Relaxed structures: CaBi2HfO6

In CaBi2HfO6, a fraction x of the Bi atoms was replaced by Fe. Every composition used one cell of 10 atoms with 2 of these sites, and the atoms and the lattice relaxed.

CaBi2HfO6 (R3), relaxed in r2SCAN+rVV10 (our DFT code):
{"group": "R3", "cell": {"a": 5.89, "c": 14.66}, "sites": [["Bi", "3a", 0, 0, 0.2835], ["Bi", "3a", 0, 0, 0.7818], ["Ca", "3a", 0, 0, 0.0019], ["Hf", "3a", 0, 0, 0.4965], ["O", "9b", 0.0818, 0.3454, 0.5558], ["O", "9b", 0.0827, 0.6922, 0.0602]]}

CaBi2HfO6 (R3), relaxed in MS-B86bl (VASP):
{"group": "R3", "cell": {"a": 5.936, "c": 15.115}, "sites": [["Bi", "3a", 0, 0, 0.2153], ["Bi", "3a", 0, 0, 0.7125], ["Ca", "3a", 0, 0, 0], ["Hf", "3a", 0, 0, 0.5051], ["O", "9b", 0.0072, 0.4122, 0.7793], ["O", "9b", 0.0229, 0.7474, 0.6058]]}

CaBi2HfO6 (R3), relaxed in WC (SIESTA):
{"group": "R3", "cell": {"a": 5.867, "c": 14.762}, "sites": [["Bi", "3a", 0, 0, 0.2791], ["Bi", "3a", 0, 0, 0.7785], ["Ca", "3a", 0, 0, 0.0004], ["Hf", "3a", 0, 0, 0.4955], ["O", "9b", 0.071, 0.3404, 0.5573], ["O", "9b", 0.0786, 0.6919, 0.0621]]}

CaFeBiHfO6 (R3), spin-polarized, not the ground state, relaxed in PBEsol (our DFT code):
{"group": "R3", "cell": {"a": 5.488, "c": 15.152}, "sites": [["Bi", "3a", 0, 0, 0.2773], ["Ca", "3a", 0, 0, 0.0033], ["Fe", "3a", 0, 0, 0.7882], ["Hf", "3a", 0, 0, 0.4898], ["O", "9b", 0.0147, 0.6238, 0.0654], ["O", "9b", 0.0616, 0.3555, 0.5523]]}

CaFeBiHfO6 (R3), spin-polarized, not the ground state, relaxed in r2SCAN (our DFT code):
{"group": "R3", "cell": {"a": 5.501, "c": 15.254}, "sites": [["Bi", "3a", 0, 0, 0.7233], ["Ca", "3a", 0, 0, 0.9965], ["Fe", "3a", 0, 0, 0.2105], ["Hf", "3a", 0, 0, 0.5112], ["O", "9b", 0.0215, 0.3929, 0.7816], ["O", "9b", 0.0568, 0.7093, 0.2674]]}

CaFeBiHfO6 (R3), spin-polarized, not the ground state, relaxed in r2SCAN+rVV10 (our DFT code):
{"group": "R3", "cell": {"a": 5.492, "c": 15.135}, "sites": [["Bi", "3a", 0, 0, 0.2767], ["Ca", "3a", 0, 0, 0.004], ["Fe", "3a", 0, 0, 0.7895], ["Hf", "3a", 0, 0, 0.4893], ["O", "9b", 0.0146, 0.6236, 0.0653], ["O", "9b", 0.0621, 0.3557, 0.5521]]}

CaFeBiHfO6 (R3), spin-polarized, not the ground state, relaxed in MS-B86bl (VASP):
{"group": "R3", "cell": {"a": 5.535, "c": 15.429}, "sites": [["Bi", "3a", 0, 0, 0.7228], ["Ca", "3a", 0, 0, 0.9969], ["Fe", "3a", 0, 0, 0.2107], ["Hf", "3a", 0, 0, 0.5118], ["O", "9b", 0.0183, 0.3892, 0.7821], ["O", "9b", 0.0597, 0.711, 0.2666]]}

CaFeBiHfO6 (R3), spin-polarized, not the ground state, relaxed in WC (SIESTA):
{"group": "R3", "cell": {"a": 5.504, "c": 15.094}, "sites": [["Bi", "3a", 0, 0, 0.7234], ["Ca", "3a", 0, 0, 0.9958], ["Fe", "3a", 0, 0, 0.2115], ["Hf", "3a", 0, 0, 0.5099], ["O", "9b", 0.0232, 0.4016, 0.781], ["O", "9b", 0.0583, 0.7088, 0.2683]]}

CaFe2HfO6 (R3), spin-polarized, not the ground state, relaxed in PBEsol (our DFT code) (doubtful):
{"group": "R3", "cell": {"a": 5.208, "c": 13.711}, "sites": [["Ca", "3a", 0, 0, 0.0166], ["Fe", "3a", 0, 0, 0.288], ["Fe", "3a", 0, 0, 0.7964], ["Hf", "3a", 0, 0, 0.4987], ["O", "9b", 0.0082, 0.5831, 0.0564], ["O", "9b", 0.0158, 0.3824, 0.5476]]}

CaFe2HfO6 (R3), spin-polarized, not the ground state, relaxed in r2SCAN (our DFT code):
{"group": "R3", "cell": {"a": 5.342, "c": 14.124}, "sites": [["Ca", "3a", 0, 0, 0.9907], ["Fe", "3a", 0, 0, 0.2148], ["Fe", "3a", 0, 0, 0.7167], ["Hf", "3a", 0, 0, 0.5029], ["O", "9b", 0.0257, 0.3392, 0.7798], ["O", "9b", 0.0823, 0.7262, 0.2746]]}

CaFe2HfO6 (R3), spin-polarized, not the ground state, relaxed in r2SCAN+rVV10 (our DFT code):
{"group": "R3", "cell": {"a": 5.332, "c": 14.03}, "sites": [["Ca", "3a", 0, 0, 0.9896], ["Fe", "3a", 0, 0, 0.2142], ["Fe", "3a", 0, 0, 0.7164], ["Hf", "3a", 0, 0, 0.5023], ["O", "9b", 0.0273, 0.3402, 0.7801], ["O", "9b", 0.083, 0.7268, 0.2751]]}

CaFe2HfO6 (R3), spin-polarized, not the ground state, relaxed in MS-B86bl (VASP):
{"group": "R3", "cell": {"a": 5.384, "c": 14.327}, "sites": [["Ca", "3a", 0, 0, 0.992], ["Fe", "3a", 0, 0, 0.216], ["Fe", "3a", 0, 0, 0.718], ["Hf", "3a", 0, 0, 0.5042], ["O", "9b", 0.0195, 0.3365, 0.7794], ["O", "9b", 0.0836, 0.7266, 0.2734]]}
